Relaxed structures: SnReS4

In a sheet of SnReS4, a fraction x of the Re atoms was replaced by W. Every composition used one cell of 12 atoms with 2 of these sites, and the atoms and the in-plane lattice relaxed.

A sheet of SnReS4, relaxed in PBE (GPAW):
12
Lattice="0 -6.6318 0 6.2764 3.3159 0 0 0 16.1139" pbc="T T F"
S 2.391 -3.316 6.482
S 2.391 0 6.482
S 5.117 -1.658 6.575
S 5.117 1.658 6.575
Sn 1.115 -4.974 8.057
Re 4.19 -3.316 8.057
Sn 1.115 -1.658 8.057
Re 4.19 0 8.057
S 5.117 -1.658 9.539
S 5.117 1.658 9.539
S 2.391 -3.316 9.632
S 2.391 0 9.632

A sheet of Sn2ReWS8, relaxed in PBE (GPAW):
12
Lattice="0 -6.6907 0 6.3076 3.3454 0 0 0 16.1685" pbc="T T F"
S 2.424 -3.345 6.532
S 2.395 0 6.504
S 5.128 -1.688 6.578
S 5.128 1.688 6.578
Sn 1.12 -5.024 8.084
Re 4.227 -3.345 8.084
Sn 1.12 -1.667 8.084
W 4.222 0 8.084
S 2.424 -3.345 9.637
S 5.128 -1.688 9.59
S 5.128 1.688 9.59
S 2.395 0 9.665
